Relaxed structures: Y2Pt3CuGe4

In Y2Pt3CuGe4, one Pt atom in 9 (4-fold site) was replaced by Ni or Ir. All runs used one cell of 30 atoms, in which the atoms and the lattice relaxed.

Y2Pt3CuGe4 (C222), relaxed in r2SCAN (our DFT code):
{"group": "C222", "cell": {"a": 5.946, "b": 5.952, "c": 10.241}, "sites": [["Cu", "2b", 0, 0.5, 0], ["Ge", "2c", 0, 0.5, 0.5], ["Ge", "2d", 0, 0, 0.5], ["Ge", "4k", 0.25, 0.25, 0.1311], ["Pt", "2a", 0, 0, 0], ["Pt", "4k", 0.25, 0.25, 0.3689], ["Y", "4k", 0.25, 0.25, 0.7584]]}

Y2Pt3CuGe4 (C222), relaxed in PBEsol (our DFT code):
{"group": "C222", "cell": {"a": 5.894, "b": 5.906, "c": 10.241}, "sites": [["Cu", "2b", 0, 0.5, 0], ["Ge", "2c", 0, 0.5, 0.5], ["Ge", "2d", 0, 0, 0.5], ["Ge", "4k", 0.25, 0.25, 0.1309], ["Pt", "2a", 0, 0, 0], ["Pt", "4k", 0.25, 0.25, 0.367], ["Y", "4k", 0.25, 0.25, 0.7591]]}

Y2Pt3CuGe4 (C222), relaxed in r2SCAN+rVV10 (our DFT code):
{"group": "C222", "cell": {"a": 5.921, "b": 5.93, "c": 10.213}, "sites": [["Cu", "2b", 0, 0.5, 0], ["Ge", "2c", 0, 0.5, 0.5], ["Ge", "2d", 0, 0, 0.5], ["Ge", "4k", 0.25, 0.25, 0.1312], ["Pt", "2a", 0, 0, 0], ["Pt", "4k", 0.25, 0.25, 0.3688], ["Y", "4k", 0.25, 0.25, 0.758]]}

Y2Pt3CuGe4 (C222), relaxed in HSE06 (our DFT code):
{"group": "C222", "cell": {"a": 5.964, "b": 5.966, "c": 10.166}, "sites": [["Cu", "2b", 0, 0.5, 0], ["Ge", "2c", 0, 0.5, 0.5], ["Ge", "2d", 0, 0, 0.5], ["Ge", "4k", 0.25, 0.25, 0.1316], ["Pt", "2a", 0, 0, 0], ["Pt", "4k", 0.25, 0.25, 0.3717], ["Y", "4k", 0.25, 0.25, 0.7558]]}

Ni substituting for Pt (4-fold site) in Y2Pt3CuGe4 (C222), 1 in 9, relaxed in r2SCAN (our DFT code):
{"group": "C222", "cell": {"a": 5.911, "b": 17.766, "c": 10.233}, "sites": [["Cu", "2b", 0, 0.5, 0], ["Cu", "4g", 0, 0.1656, 0], ["Ge", "2c", 0, 0.5, 0.5], ["Ge", "2d", 0, 0, 0.5], ["Ge", "4h", 0, 0.1666, 0.5], ["Ge", "4h", 0, 0.3334, 0.5], ["Ge", "4k", 0.25, 0.25, 0.1288], ["Ge", "8l", 0.2368, 0.0791, 0.8731], ["Ni", "2a", 0, 0, 0], ["Pt", "4g", 0, 0.336, 0], ["Pt", "4k", 0.25, 0.25, 0.3668], ["Pt", "8l", 0.25, 0.0835, 0.6338], ["Y", "4k", 0.25, 0.25, 0.7616], ["Y", "8l", 0.2471, 0.4167, 0.2393]]}

Ni substituting for Pt (4-fold site) in Y2Pt3CuGe4 (C222), 1 in 9, relaxed in PBEsol (our DFT code):
{"group": "C222", "cell": {"a": 5.867, "b": 17.63, "c": 10.216}, "sites": [["Cu", "2b", 0, 0.5, 0], ["Cu", "4g", 0, 0.1659, 0], ["Ge", "2c", 0, 0.5, 0.5], ["Ge", "2d", 0, 0, 0.5], ["Ge", "4h", 0, 0.1665, 0.5], ["Ge", "4h", 0, 0.3334, 0.5], ["Ge", "4k", 0.25, 0.25, 0.1285], ["Ge", "8l", 0.2365, 0.0791, 0.8736], ["Ni", "2a", 0, 0, 0], ["Pt", "4g", 0, 0.3362, 0], ["Pt", "4k", 0.25, 0.25, 0.3652], ["Pt", "8l", 0.25, 0.4166, 0.6357], ["Y", "4k", 0.25, 0.25, 0.762], ["Y", "8l", 0.2472, 0.4167, 0.2386]]}

Ni substituting for Pt (4-fold site) in Y2Pt3CuGe4 (C222), 1 in 9, relaxed in BEEF-vdW (VASP) (doubtful: it relaxed to a cell whose proportions differ from the given one's by over 8%):
{"group": "C222", "cell": {"a": 5.846, "b": 17.442, "c": 10.872}, "sites": [["Cu", "2b", 0, 0.5, 0], ["Cu", "4g", 0, 0.1661, 0], ["Ge", "2c", 0, 0.5, 0.5], ["Ge", "2d", 0, 0, 0.5], ["Ge", "4h", 0, 0.1663, 0.5], ["Ge", "4h", 0, 0.3335, 0.5], ["Ge", "4k", 0.25, 0.25, 0.1321], ["Ge", "8l", 0.2369, 0.0794, 0.8709], ["Ni", "2a", 0, 0, 0], ["Pt", "4g", 0, 0.3354, 0], ["Pt", "4k", 0.25, 0.25, 0.3582], ["Pt", "8l", 0.2497, 0.4166, 0.6436], ["Y", "4k", 0.25, 0.25, 0.768], ["Y", "8l", 0.2458, 0.4166, 0.2329]]}

Ni substituting for Pt (4-fold site) in Y2Pt3CuGe4 (C222), 1 in 9, relaxed in r2SCAN+rVV10 (our DFT code):
{"group": "C222", "cell": {"a": 5.89, "b": 17.7, "c": 10.198}, "sites": [["Cu", "2b", 0, 0.5, 0], ["Cu", "4g", 0, 0.1658, 0], ["Ge", "2c", 0, 0.5, 0.5], ["Ge", "2d", 0, 0, 0.5], ["Ge", "4h", 0, 0.1665, 0.5], ["Ge", "4h", 0, 0.3334, 0.5], ["Ge", "4k", 0.25, 0.25, 0.1288], ["Ge", "8l", 0.2366, 0.0791, 0.8733], ["Ni", "2a", 0, 0, 0], ["Pt", "4g", 0, 0.336, 0], ["Pt", "4k", 0.25, 0.25, 0.3669], ["Pt", "8l", 0.25, 0.4165, 0.6339], ["Y", "4k", 0.25, 0.25, 0.7612], ["Y", "8l", 0.2472, 0.4167, 0.2397]]}

Ni substituting for Pt (4-fold site) in Y2Pt3CuGe4 (C222), 1 in 9, relaxed in HSE06 (our DFT code):
{"group": "C222", "cell": {"a": 5.929, "b": 17.823, "c": 10.154}, "sites": [["Cu", "2b", 0, 0.5, 0], ["Cu", "4g", 0, 0.1668, 0], ["Ge", "2c", 0, 0.5, 0.5], ["Ge", "2d", 0, 0, 0.5], ["Ge", "4h", 0, 0.1662, 0.5], ["Ge", "4h", 0, 0.3339, 0.5], ["Ge", "4k", 0.25, 0.25, 0.1305], ["Ge", "8l", 0.2374, 0.0795, 0.8735], ["Ni", "2a", 0, 0, 0], ["Pt", "4g", 0, 0.3347, 0], ["Pt", "4k", 0.25, 0.25, 0.3706], ["Pt", "8l", 0.2499, 0.0832, 0.6316], ["Y", "4k", 0.25, 0.25, 0.7581], ["Y", "8l", 0.2473, 0.4169, 0.241]]}

Ir substituting for Pt (4-fold site) in Y2Pt3CuGe4 (C222), 1 in 9, relaxed in r2SCAN (our DFT code):
{"group": "C222", "cell": {"a": 5.94, "b": 17.784, "c": 10.257}, "sites": [["Cu", "2b", 0, 0.5, 0], ["Cu", "4g", 0, 0.1653, 0], ["Ge", "2c", 0, 0.5, 0.5], ["Ge", "2d", 0, 0, 0.5], ["Ge", "4h", 0, 0.1665, 0.5], ["Ge", "4h", 0, 0.3334, 0.5], ["Ge", "4k", 0.25, 0.25, 0.131], ["Ge", "8l", 0.2465, 0.0819, 0.87], ["Ir", "2a", 0, 0, 0], ["Pt", "4g", 0, 0.3336, 0], ["Pt", "4k", 0.25, 0.25, 0.3687], ["Pt", "8l", 0.2499, 0.4166, 0.6324], ["Y", "4k", 0.25, 0.25, 0.7582], ["Y", "8l", 0.2493, 0.0837, 0.2422]]}

Ir substituting for Pt (4-fold site) in Y2Pt3CuGe4 (C222), 1 in 9, relaxed in PBEsol (our DFT code):
{"group": "C222", "cell": {"a": 5.886, "b": 17.612, "c": 10.281}, "sites": [["Cu", "2b", 0, 0.5, 0], ["Cu", "4g", 0, 0.1654, 0], ["Ge", "2c", 0, 0.5, 0.5], ["Ge", "2d", 0, 0, 0.5], ["Ge", "4h", 0, 0.1664, 0.5], ["Ge", "4h", 0, 0.3336, 0.5], ["Ge", "4k", 0.25, 0.25, 0.1315], ["Ge", "8l", 0.2474, 0.0823, 0.87], ["Ir", "2a", 0, 0, 0], ["Pt", "4g", 0, 0.333, 0], ["Pt", "4k", 0.25, 0.25, 0.3668], ["Pt", "8l", 0.2499, 0.4167, 0.6346], ["Y", "4k", 0.25, 0.25, 0.7586], ["Y", "8l", 0.2492, 0.0835, 0.2408]]}

Ir substituting for Pt (4-fold site) in Y2Pt3CuGe4 (C222), 1 in 9, relaxed in BEEF-vdW (VASP) (doubtful: it relaxed to a cell whose proportions differ from the given one's by over 8%):
{"group": "C222", "cell": {"a": 5.836, "b": 17.485, "c": 10.941}, "sites": [["Cu", "2b", 0, 0.5, 0], ["Cu", "4g", 0, 0.1654, 0], ["Ge", "2c", 0, 0.5, 0.5], ["Ge", "2d", 0, 0, 0.5], ["Ge", "4h", 0, 0.1663, 0.5], ["Ge", "4h", 0, 0.3337, 0.5], ["Ge", "4k", 0.25, 0.25, 0.1341], ["Ge", "8l", 0.2466, 0.0821, 0.8683], ["Ir", "2a", 0, 0, 0], ["Pt", "4g", 0, 0.3322, 0], ["Pt", "4k", 0.25, 0.25, 0.3584], ["Pt", "8l", 0.2498, 0.0833, 0.6434], ["Y", "4k", 0.25, 0.25, 0.7643], ["Y", "8l", 0.2498, 0.0836, 0.2354]]}

Ir substituting for Pt (4-fold site) in Y2Pt3CuGe4 (C222), 1 in 9, relaxed in r2SCAN+rVV10 (our DFT code):
{"group": "C222", "cell": {"a": 5.915, "b": 17.704, "c": 10.239}, "sites": [["Cu", "2b", 0, 0.5, 0], ["Cu", "4g", 0, 0.1654, 0], ["Ge", "2c", 0, 0.5, 0.5], ["Ge", "2d", 0, 0, 0.5], ["Ge", "4h", 0, 0.1664, 0.5], ["Ge", "4h", 0, 0.3335, 0.5], ["Ge", "4k", 0.25, 0.25, 0.1314], ["Ge", "8l", 0.2467, 0.0821, 0.8698], ["Ir", "2a", 0, 0, 0], ["Pt", "4g", 0, 0.3334, 0], ["Pt", "4k", 0.25, 0.25, 0.3687], ["Pt", "8l", 0.2498, 0.4166, 0.6325], ["Y", "4k", 0.25, 0.25, 0.7578], ["Y", "8l", 0.2494, 0.0836, 0.2422]]}

Ir substituting for Pt (4-fold site) in Y2Pt3CuGe4 (C222), 1 in 9, relaxed in HSE06 (our DFT code):
{"group": "C222", "cell": {"a": 5.961, "b": 17.897, "c": 10.142}, "sites": [["Cu", "2b", 0, 0.5, 0], ["Cu", "4g", 0, 0.1652, 0], ["Ge", "2c", 0, 0.5, 0.5], ["Ge", "2d", 0, 0, 0.5], ["Ge", "4h", 0, 0.1668, 0.5], ["Ge", "4h", 0, 0.3331, 0.5], ["Ge", "4k", 0.25, 0.25, 0.1293], ["Ge", "8l", 0.244, 0.0814, 0.8694], ["Ir", "2a", 0, 0, 0], ["Pt", "4g", 0, 0.336, 0], ["Pt", "4k", 0.25, 0.25, 0.3709], ["Pt", "8l", 0.2496, 0.4165, 0.6287], ["Y", "4k", 0.25, 0.25, 0.7567], ["Y", "8l", 0.2489, 0.0843, 0.2457]]}
